Relaxed structures: GaAl2

One point defect at a time was put into GaAl2: Ga-on-Al antisite (next to 6 Al and 6 Ga); Ga vacancy. The perfect cell has 36 atoms. Its lattice was held, and the atoms relaxed.

A neutral Ga-on-Al antisite (next to 6 Al and 6 Ga) in GaAl2 (C2/m), 36-atom cell, relaxed in PBEsol (GPAW):
36
Lattice="5.8335 4.4036 4.7559 -5.8335 4.4036 -4.7559 -3.0713 0 9.1893" pbc="T T T"
Al -5.755 4.407 -1.252
Al -3.318 2.933 -1.226
Al -3.309 5.871 -1.232
Al -1.607 2.933 1.089
Al -4.05 4.407 1.066
Al -1.607 5.871 1.091
Ga 0.845 1.468 1.207
Ga 0.845 4.406 1.218
Ga 0.845 7.337 1.218
Al -7.304 4.398 3.338
Ga -2.376 1.468 3.381
Al -4.843 2.938 3.371
Ga -2.376 4.393 3.375
Al -4.862 5.871 3.354
Ga -2.376 7.349 3.375
Al 0.079 2.932 3.504
Al 2.515 4.406 3.53
Al 0.068 5.871 3.513
Al -3.142 2.928 5.687
Al -5.604 4.397 5.661
Ga -3.16 5.871 5.671
Ga -0.687 1.468 5.804
Al 1.783 2.933 5.822
Ga -0.676 4.398 5.808
Al 4.227 4.407 5.845
Al 1.781 5.871 5.827
Ga -0.676 7.345 5.808
Ga -3.921 1.468 7.98
Ga -3.921 4.398 7.986
Ga -3.921 7.344 7.986
Al -1.471 2.942 8.094
Al 0.991 4.402 8.127
Al -1.461 5.871 8.104
Al 0.23 2.943 10.417
Al 2.691 4.412 10.443
Al 0.242 5.871 10.419

A neutral Ga vacancy in GaAl2 (C2/m), 36-atom cell, relaxed in PBEsol (GPAW):
35
Lattice="5.8335 4.4036 4.7559 -5.8335 4.4036 -4.7559 -3.0713 0 9.1893" pbc="T T T"
Al -5.736 4.455 -1.313
Al -3.34 5.871 -1.266
Al -3.299 2.932 -1.223
Al -1.557 2.903 1.103
Al -4.024 4.4 1.067
Al -1.583 5.871 1.07
Ga 0.847 4.314 1.207
Ga 0.847 7.429 1.207
Ga -2.402 1.468 3.397
Al -4.869 2.947 3.369
Al 0.098 2.885 3.443
Al -7.307 4.445 3.382
Ga -2.365 4.391 3.383
Al -4.84 5.871 3.356
Ga -2.365 7.352 3.383
Al 2.535 4.407 3.533
Al 0.087 5.871 3.472
Al -3.19 2.934 5.699
Al -5.649 4.443 5.661
Al -3.135 5.871 5.675
Ga -0.693 1.468 5.797
Al 1.809 2.94 5.822
Ga -0.696 4.369 5.795
Al 1.761 5.871 5.832
Ga -0.696 7.374 5.795
Al 4.277 4.436 5.859
Ga -3.924 4.408 7.971
Ga -3.924 7.335 7.971
Ga -3.855 1.468 8.059
Al -1.474 2.895 8.138
Al 0.964 4.392 8.125
Al -1.477 5.871 8.116
Al 0.185 2.896 10.417
Al 0.218 5.871 10.443
Al 2.644 4.405 10.455
